Relaxed structures: Sc4Y2O9

One point defect at a time was put into Sc4Y2O9: Y vacancy (7-fold site); Sc-on-Y antisite (7-fold site); Sc vacancy (5-fold site). The perfect cell has 60 atoms. Its lattice was held, and the atoms relaxed.

Sc4Y2O9 (R3), relaxed in r2SCAN:
{"group": "R3", "cell": {"a": 5.987, "c": 17.309}, "sites": [["O", "3a", 0, 0, 0.2134], ["O", "3a", 0, 0, 0.5826], ["O", "3a", 0, 0, 0.884], ["O", "9b", 0.0116, 0.312, 0.4557], ["O", "9b", 0.0404, 0.699, 0.0002], ["Sc", "3a", 0, 0, 0.4004], ["Sc", "9b", 0.0012, 0.3401, 0.5775], ["Y", "3a", 0, 0, 0.0802], ["Y", "3a", 0, 0, 0.7393]]}

A neutral Y vacancy (7-fold site) in Sc4Y2O9 (R3), 60-atom cell, spin-polarized, relaxed in r2SCAN:
{"group": "R3", "cell": {"a": 11.973, "c": 17.309}, "sites": [["O", "3a", 0, 0, 0.1032], ["O", "3a", 0, 0, 0.4584], ["O", "3a", 0, 0, 0.7789], ["O", "9b", 0.0032, 0.1579, 0.3352], ["O", "9b", 0.0045, 0.4964, 0.1177], ["O", "9b", 0.0184, 0.8249, 0.8729], ["O", "9b", 0.0203, 0.3386, 0.8776], ["O", "9b", 0.0224, 0.8464, 0.5584], ["O", "9b", 0.034, 0.6748, 0.0032], ["O", "9b", 0.041, 0.2128, 0.0082], ["O", "9b", 0.1657, 0.8314, 0.7377], ["O", "9b", 0.1687, 0.0378, 0.6678], ["O", "9b", 0.1699, 0.6806, 0.8693], ["O", "9b", 0.1711, 0.8204, 0.1249], ["Sc", "3a", 0, 0, 0.5889], ["Sc", "9b", 0.0013, 0.3432, 0.7573], ["Sc", "9b", 0.0074, 0.8426, 0.4181], ["Sc", "9b", 0.0157, 0.8366, 0.0843], ["Sc", "9b", 0.1627, 0.6709, 0.423], ["Sc", "9b", 0.1655, 0.8267, 0.9304], ["Y", "3a", 0, 0, 0.2469], ["Y", "9b", 0.001, 0.5069, 0.921], ["Y", "9b", 0.1712, 0.3601, 0.5943]]}

A neutral Y vacancy (7-fold site) in Sc4Y2O9 (R3), 60-atom cell, spin-polarized, relaxed in PBEsol:
{"group": "R3", "cell": {"a": 11.92, "c": 17.153}, "sites": [["O", "3a", 0, 0, 0.1055], ["O", "3a", 0, 0, 0.4553], ["O", "3a", 0, 0, 0.7816], ["O", "9b", 0.0033, 0.1621, 0.3356], ["O", "9b", 0.0178, 0.3368, 0.8777], ["O", "9b", 0.0183, 0.823, 0.8728], ["O", "9b", 0.0228, 0.8466, 0.5531], ["O", "9b", 0.0311, 0.6745, 0.0029], ["O", "9b", 0.0394, 0.2091, 0.0074], ["O", "9b", 0.1623, 0.3356, 0.4483], ["O", "9b", 0.1654, 0.029, 0.667], ["O", "9b", 0.167, 0.8304, 0.7392], ["O", "9b", 0.1698, 0.6794, 0.8711], ["O", "9b", 0.1707, 0.8222, 0.1247], ["Sc", "3a", 0, 0, 0.5872], ["Sc", "9b", 0.0015, 0.3426, 0.7565], ["Sc", "9b", 0.0088, 0.8407, 0.4216], ["Sc", "9b", 0.015, 0.8372, 0.0851], ["Sc", "9b", 0.1668, 0.6674, 0.4218], ["Sc", "9b", 0.167, 0.827, 0.9313], ["Y", "3a", 0, 0, 0.2497], ["Y", "9b", 0.1613, 0.8266, 0.2552], ["Y", "9b", 0.1711, 0.3574, 0.5955]]}

A neutral Sc-on-Y antisite (7-fold site) in Sc4Y2O9 (R3), 60-atom cell, relaxed in r2SCAN:
{"group": "R3", "cell": {"a": 11.973, "c": 17.309}, "sites": [["O", "3a", 0, 0, 0.1206], ["O", "3a", 0, 0, 0.4156], ["O", "3a", 0, 0, 0.7892], ["O", "9b", 0, 0.4978, 0.418], ["O", "9b", 0.0038, 0.5003, 0.7855], ["O", "9b", 0.0046, 0.8487, 0.544], ["O", "9b", 0.0075, 0.3255, 0.8783], ["O", "9b", 0.012, 0.8366, 0.8785], ["O", "9b", 0.0137, 0.1568, 0.9977], ["O", "9b", 0.0199, 0.6751, 0.9986], ["O", "9b", 0.1468, 0.4761, 0.0005], ["O", "9b", 0.1613, 0.0175, 0.6681], ["O", "9b", 0.1624, 0.8281, 0.4499], ["O", "9b", 0.172, 0.6855, 0.8783], ["Sc", "3a", 0, 0, 0.5996], ["Sc", "3a", 0, 0, 0.9178], ["Sc", "9b", 0.0002, 0.8385, 0.0868], ["Sc", "9b", 0.002, 0.3407, 0.0902], ["Sc", "9b", 0.0036, 0.5007, 0.5991], ["Sc", "9b", 0.1634, 0.1629, 0.7562], ["Sc", "9b", 0.164, 0.6696, 0.0893], ["Y", "3a", 0, 0, 0.259], ["Y", "9b", 0.0004, 0.5003, 0.9197], ["Y", "9b", 0.1663, 0.8284, 0.5939]]}

A neutral Sc-on-Y antisite (7-fold site) in Sc4Y2O9 (R3), 60-atom cell, relaxed in PBEsol:
{"group": "R3", "cell": {"a": 11.92, "c": 17.153}, "sites": [["O", "3a", 0, 0, 0.121], ["O", "3a", 0, 0, 0.4163], ["O", "3a", 0, 0, 0.7892], ["O", "9b", 0, 0.4979, 0.4181], ["O", "9b", 0.0036, 0.5002, 0.7853], ["O", "9b", 0.0045, 0.8484, 0.5441], ["O", "9b", 0.0073, 0.3485, 0.5451], ["O", "9b", 0.0121, 0.8368, 0.8786], ["O", "9b", 0.0132, 0.1569, 0.9979], ["O", "9b", 0.0192, 0.6744, 0.9987], ["O", "9b", 0.1478, 0.4776, 0.0006], ["O", "9b", 0.1616, 0.017, 0.6682], ["O", "9b", 0.1627, 0.8283, 0.4503], ["O", "9b", 0.1717, 0.6852, 0.8782], ["Sc", "3a", 0, 0, 0.5994], ["Sc", "3a", 0, 0, 0.9176], ["Sc", "9b", 0.0002, 0.8386, 0.0867], ["Sc", "9b", 0.0019, 0.3405, 0.0899], ["Sc", "9b", 0.0034, 0.5007, 0.5992], ["Sc", "9b", 0.1636, 0.1629, 0.7558], ["Sc", "9b", 0.164, 0.6692, 0.089], ["Y", "3a", 0, 0, 0.2591], ["Y", "9b", 0.0004, 0.5004, 0.9196], ["Y", "9b", 0.1664, 0.8285, 0.5937]]}

A neutral Sc vacancy (5-fold site) in Sc4Y2O9 (R3), 60-atom cell, spin-polarized, relaxed in r2SCAN:
59
Lattice="5.9867 -3.4564 5.7697 0 6.9128 5.7697 -5.9867 -3.4564 5.7697" pbc="T T T"
O -0.094 0.063 2.054
O -1.27 -1.645 3.616
O 1.893 -0.177 3.745
O -0.877 1.95 3.792
Sc 3.073 -1.715 4.299
Y -0.121 0.064 4.5
Sc -3.044 -1.724 4.66
Sc -0.047 3.43 4.934
O 4.123 -3.249 5.715
O 1.196 -2.072 5.685
O 3.771 -0.063 5.743
O -1.988 -3.346 5.821
O -4.855 -1.896 5.782
O -2.121 -0.336 5.935
O 1.239 1.755 5.949
O 0.579 -0.985 6.488
Sc 4.956 -1.718 7.237
Sc 2.202 0.199 7.247
Sc -4.111 -3.554 7.328
Sc -1.236 -1.886 7.253
Sc 2.035 3.469 7.339
Sc -1.111 5.294 7.318
Sc 1.951 -3.317 7.42
Sc -3.946 -0.093 7.396
O 0.055 3.714 7.63
O -0.004 -3.442 7.753
O -3.115 -1.867 7.933
O 3.037 -1.638 7.855
O -3.108 1.615 7.862
O 3.171 1.829 7.891
O 1.756 0.124 9.317
O -0.909 -1.581 9.37
O -0.954 1.519 9.398
O -3.785 3.611 9.38
O -1.006 -5.086 9.455
O 2.054 -3.519 9.524
O -4.289 -0.055 9.523
O 5.165 1.546 9.528
O 2.016 3.547 9.477
Y -0.115 3.453 9.888
Y -3.052 1.673 10.133
Y -3.034 -1.754 10.193
Y 2.971 -1.582 10.174
Y 0.015 -3.394 10.343
Y 3.027 1.776 10.266
Sc -0.031 -0.036 10.372
O 0.522 1.74 11.352
O 1.051 -1.436 11.508
O 3.882 0.07 11.481
O -1.944 -0.037 11.556
O -4.905 1.857 11.568
O 0.017 -3.434 12.911
Sc -0.955 1.755 13.026
O 2.8 1.842 12.969
Sc 2.122 -0.102 13.08
Sc -0.869 -1.652 13.201
O -2.935 1.734 13.507
O 0.086 0.058 13.59
Y 0.089 0.034 15.924

A neutral Sc vacancy (5-fold site) in Sc4Y2O9 (R3), 60-atom cell, spin-polarized, relaxed in PBEsol:
59
Lattice="5.9601 -3.4411 5.7176 0 6.8821 5.7176 -5.9601 -3.4411 5.7176" pbc="T T T"
O -0.095 0.062 2.041
O -1.236 -1.664 3.594
O 1.887 -0.161 3.711
O -0.887 1.945 3.749
Sc 3.051 -1.703 4.251
Y -0.126 0.06 4.449
Sc -3.028 -1.717 4.591
Sc -0.049 3.408 4.903
O 1.19 -2.068 5.623
O 4.082 -3.251 5.669
O -4.814 -1.898 5.74
O 3.756 -0.048 5.694
O -1.961 -3.357 5.773
O -2.107 -0.346 5.878
O 1.229 1.747 5.885
O 0.577 -0.981 6.416
Sc -1.226 -1.875 7.182
Sc 4.924 -1.709 7.182
Sc 2.189 0.205 7.169
Sc -4.09 -3.532 7.262
Sc 1.947 -3.313 7.332
Sc -3.931 -0.109 7.308
Sc 2.03 3.468 7.269
Sc -1.089 5.256 7.253
O 0.051 3.661 7.547
O 0.002 -3.418 7.71
O 3.009 -1.63 7.778
O -3.104 1.614 7.755
O 3.157 1.832 7.816
O -3.095 -1.858 7.863
O 1.745 0.133 9.224
O -0.905 -1.56 9.29
O -0.988 1.5 9.281
O -3.783 3.579 9.299
O -0.995 -5.066 9.384
O 2.049 -3.495 9.445
O -4.277 -0.054 9.422
O 5.147 1.532 9.44
O 1.999 3.535 9.383
Y -0.119 3.391 9.808
Y -3.039 1.659 10.027
Y -3.018 -1.737 10.099
Y 2.943 -1.562 10.077
Y 0.012 -3.361 10.238
Y 3.011 1.773 10.159
Sc -0.042 0.012 10.275
O 0.623 1.728 11.305
O 1.03 -1.425 11.408
O 3.851 0.082 11.381
O -1.938 -0.007 11.457
O -4.889 1.833 11.484
O 0.018 -3.426 12.78
Sc 2.088 -0.075 12.948
Sc -0.944 1.757 12.917
O 2.824 1.826 12.944
Sc -0.863 -1.646 13.073
O -2.918 1.738 13.408
O 0.073 0.059 13.482
Y 0.082 0.028 15.793
